Relaxed structures: NbWO4

Biaxial strain was applied to NbWO4 in the (001) plane. Positive strain is tensile. Indices refer to the conventional cell of the ordered crystal (Pmn21). On the tetragonal axes of the simpler crystal in which Nb and W aren't told apart, (001) is of the type {100}. The atoms and the rest of the lattice relaxed, so that the only stress is the imposed one.

NbWO4 (Pmn21), +1.2% biaxial strain in the (001) plane, relaxed in PBE (VASP):
{"group": "Pmn2_1", "cell": {"a": 2.833, "b": 10.122, "c": 4.919}, "sites": [["Nb", "2a", 0, 0.875, 0.9966], ["O", "2a", 0, 0.0208, 0.7186], ["O", "2a", 0, 0.2345, 0.2783], ["O", "2a", 0, 0.5191, 0.7229], ["O", "2a", 0, 0.7265, 0.2835], ["W", "2a", 0, 0.3758, 0]]}

NbWO4 (Pmn21), +2.4% biaxial strain in the (001) plane, relaxed in PBE (VASP):
{"group": "Pmn2_1", "cell": {"a": 2.867, "b": 10.242, "c": 4.847}, "sites": [["Nb", "2a", 0, 0.875, 0.9967], ["O", "2a", 0, 0.0229, 0.7216], ["O", "2a", 0, 0.2329, 0.2764], ["O", "2a", 0, 0.5204, 0.724], ["O", "2a", 0, 0.7244, 0.2812], ["W", "2a", 0, 0.3758, 0]]}

NbWO4 (Pmn21), +3.6% biaxial strain in the (001) plane, relaxed in PBE (VASP):
{"group": "Pmn2_1", "cell": {"a": 2.9, "b": 10.362, "c": 4.772}, "sites": [["Nb", "2a", 0, 0.875, 0.9969], ["O", "2a", 0, 0.0248, 0.7243], ["O", "2a", 0, 0.2314, 0.2747], ["O", "2a", 0, 0.5217, 0.7249], ["O", "2a", 0, 0.7225, 0.2792], ["W", "2a", 0, 0.3758, 0.0001]]}

NbWO4 (Pmn21), +3.6% biaxial strain in the (001) plane, other dimensions held, relaxed in PBE (VASP):
{"group": "Pmn2_1", "cell": {"a": 2.9, "b": 10.362, "c": 4.99}, "sites": [["Nb", "2a", 0, 0.8752, 0.9945], ["O", "2a", 0, 0.0207, 0.7133], ["O", "2a", 0, 0.2351, 0.2803], ["O", "2a", 0, 0.5191, 0.722], ["O", "2a", 0, 0.7249, 0.2888], ["W", "2a", 0, 0.3762, 0.0011]]}
